Relaxed structures: Hf2CuAs4

In Hf2CuAs4, every Cu atom was replaced by Pd, Ag or Au. Each began in the structure of Hf2CuAs4, and the atoms and the lattice relaxed within its symmetry.

Hf2CuAs4 (P-4m2), relaxed in PBEsol (VASP):
{"group": "P-4m2", "cell": {"a": 3.739, "c": 8.887}, "sites": [["As", "1c", 0.5, 0.5, 0.5], ["As", "1d", 0, 0, 0.5], ["As", "2g", 0, 0.5, 0.836], ["Cu", "1a", 0, 0, 0], ["Hf", "2g", 0, 0.5, 0.2657]]}

Hf2PdAs4 (P-4m2), relaxed in PBEsol (VASP):
{"group": "P-4m2", "cell": {"a": 3.751, "c": 9.05}, "sites": [["As", "1c", 0.5, 0.5, 0.5], ["As", "1d", 0, 0, 0.5], ["As", "2g", 0, 0.5, 0.826], ["Hf", "2g", 0, 0.5, 0.2662], ["Pd", "1a", 0, 0, 0]]}

Hf2AgAs4 (P-4m2), relaxed in PBEsol (VASP):
{"group": "P-4m2", "cell": {"a": 3.704, "c": 9.698}, "sites": [["Ag", "1a", 0, 0, 0], ["As", "1c", 0.5, 0.5, 0.5], ["As", "1d", 0, 0, 0.5], ["As", "2g", 0, 0.5, 0.8116], ["Hf", "2g", 0, 0.5, 0.2836]]}

Hf2AuAs4 (P-4m2), relaxed in PBEsol (VASP):
{"group": "P-4m2", "cell": {"a": 3.737, "c": 9.428}, "sites": [["As", "1c", 0.5, 0.5, 0.5], ["As", "1d", 0, 0, 0.5], ["As", "2g", 0, 0.5, 0.8133], ["Au", "1a", 0, 0, 0], ["Hf", "2g", 0, 0.5, 0.2773]]}

Hf2AuAs4 (P-4m2), held on the lattice of Hf2CuAs4, relaxed in r2SCAN (VASP):
{"group": "P-4m2", "cell": {"a": 3.738, "c": 9.11}, "sites": [["As", "1c", 0.5, 0.5, 0.5], ["As", "1d", 0, 0, 0.5], ["As", "2g", 0, 0.5, 0.8137], ["Au", "1a", 0, 0, 0], ["Hf", "2g", 0, 0.5, 0.2749]]}

Hf2AuAs4 (P-4m2), held on the lattice of Hf2CuAs4, relaxed in PBEsol (VASP):
{"group": "P-4m2", "cell": {"a": 3.739, "c": 8.888}, "sites": [["As", "1c", 0.5, 0.5, 0.5], ["As", "1d", 0, 0, 0.5], ["As", "2g", 0, 0.5, 0.812], ["Au", "1a", 0, 0, 0], ["Hf", "2g", 0, 0.5, 0.2719]]}
